Relaxed structures: RuCuAl4

In RuCuAl4, a fraction x of the Ru atoms was replaced by Co. Every composition used one cell of 12 atoms with 2 of these sites, and the atoms and the lattice relaxed.

CoRuCu2Al8 (I4/mmm), unstable to distortion according to a learned potential, relaxed in PBEsol (VASP):
{"group": "I4/mmm", "cell": {"a": 5.948, "c": 10.735}, "sites": [["Al", "16m", 0.2469, 0.2469, 0.378], ["Co", "2b", 0, 0, 0.5], ["Cu", "4e", 0, 0, 0.2525], ["Ru", "2a", 0, 0, 0]]}
